Tetragonal Nb4ZrC4 from first principles

This crystal was derived from Hf4ZrC4 (I4/m) by replacing Hf by Nb.

How was it computed?
r2SCAN: meta-GGA DFT (VASP), gave the structure
PBEsol: plane-wave DFT (VASP), relaxed for itself
PET-MAD-S 1.6: machine-learned potential, relaxed for itself
N12: plane-wave DFT (VASP), relaxed for itself

Computing times, on virtual CPUs of a shared Intel Xeon server
Method | k-points | One run
r2SCAN (VASP) | 8×8×8 | not given
PBEsol (VASP) | 8×8×8 | not given
N12 (VASP) | 8×8×8 | not given
PET-MAD-S 1.6 | n/a | under 1 s on 1 CPU
PBEsol+DMFT (w2dynamics) | 8×8×8 | 13 min on 8 CPUs
One run is the wall time to compute the 9-atom cell from scratch, at fixed geometry with those k-points, plus any analysis of its bands, orbitals and charges, which differs between methods. DMFT's k-points and times are for primitive cells, which can have fewer atoms, and one run covers its bands and all the iterations of its loop.

The formation energy's elemental references include diamond-cubic C. N12 is a nonseparable gradient functional of the Minnesota family, fitted to molecules and solids. The density of states is a broadened average over interpolated bands, and can be 20% or more from the value at the Fermi level itself.

Where are the atoms?
The crystal is tetragonal (I4/m). Its primitive cell in extended XYZ format, in Å:
9
Lattice="-3.5957 3.5957 2.2331 3.5957 -3.5957 2.2331 3.5957 3.5957 -2.2331" pbc="T T T"
C 5.002 0.719 0
C -1.406 2.877 2.233
C 0.719 2.19 0
C 2.877 1.406 2.233
Zr 0 0 0
Nb 2.773 1.307 0
Nb 0.823 2.288 2.233
Nb 1.307 4.418 0
Nb 2.288 -0.823 2.233

What does the calculation predict?
Method | Formation energy (eV/atom) | Volume per atom (Å³) | Bulk modulus (GPa) | Density of states at E_F (states/eV per atom)
r2SCAN | −0.782 | 12.83 | n/a | 0.44
PBEsol | −0.718 | 12.52 | n/a | 0.46
PET-MAD-S 1.6 | −0.764 | 12.78 | 211 | n/a
N12 | −0.719 | 12.31 | n/a | 0.45

It has no band gap in r2SCAN, and the states at the Fermi level are mainly Nb d and Zr d. Dynamical mean-field theory (PBEsol+DMFT in w2dynamics; U = 3 eV and J = 0.48 eV on Nb d) describes the paramagnet at 600 K. Such results depend on U and J. The paramagnet is a Fermi liquid. It has a mass enhancement of 1.0 and no large unscreened d moment.

What is known of its stability?
At 0 K, PET-MAD-S 1.6 finds no imaginary vibration in a supercell of 72 atoms.